Computed properties of RbAg5 (P6/mmm)

This crystal was derived from RbAu5 (P6/mmm) by replacing Au by Ag.

Structure relaxed by r2SCAN in our DFT code. Relaxed separately: PBEsol (our DFT code).

Computing times, on virtual CPUs of a shared AMD EPYC server
Method | k-points | One run
r2SCAN (our DFT code) | 8×8×9 | 43 s on 1 CPU
PBEsol (our DFT code) | 8×8×9 | 23 s on 1 CPU
r2SCAN+SOC (our DFT code) | 8×8×9 | 50 s on 2 CPUs
HSE06 (our DFT code) | 7×7×7 | 28 s on 8 CPUs
One run is the wall time to compute the 6-atom cell from scratch, at fixed geometry with those k-points, plus any analysis of its bands, orbitals and charges, which differs between methods.

The plasma energy is the unscreened one, from the bands' slopes on the Fermi surface, which was sampled on a fine grid of its own, and not on the k-mesh. It is not the plasmon's energy, which is shifted by transitions between bands. Among metals that have been measured, Drude fits to optical data mostly come within 10% of such values for simple and noble metals. They are up to about 40% lower for transition metals and their compounds, and lower still for strongly correlated ones. The mean over directions is a root mean square. The resistivity is only the part that phonons cause in a perfect, ordered crystal, by the Boltzmann equation with harmonic phonons and no thermal expansion. In tests, half of 74 compounds measured 1.1 to 2 times r2SCAN's value, or 1.2 to 2.1 times PBEsol's, in part from their defects. A quarter measured more, carbides often several times as much, and a few about a third less than was computed. The mean over directions is the inverse of the mean conductivity, and is near a polycrystal's value.

The crystal is hexagonal (P6/mmm). Its primitive cell in fractional coordinates:
a, b, c = 5.869, 5.869, 4.527 Å; α, β, γ = 90°, 90°, 120°
Rb 0 0 0
Ag 0.3333 0.6667 0
Ag 0.6667 0.3333 0
Ag 0.5 0 0.5
Ag 0.5 0.5 0.5
Ag 0 0.5 0.5

Property | r2SCAN | PBEsol
Formation energy (eV/atom) | 0.031 | 0.063
Volume per atom (Å³) | 22.51 | 21.61
Resistivity from phonons at 300 K (mean over directions), in μΩ cm | 9.5 | 8.1
Drude plasma energy (mean over directions), in eV | 5.32 | 5.20

It has no band gap in r2SCAN. It has none in HSE06 either. BEEF-vdW in the program VASP disagrees on the volume per atom, giving 24.65 Å³.

At 0 K, r2SCAN finds no imaginary vibration in a supercell of 72 atoms. In r2SCAN it is unstable against its elements.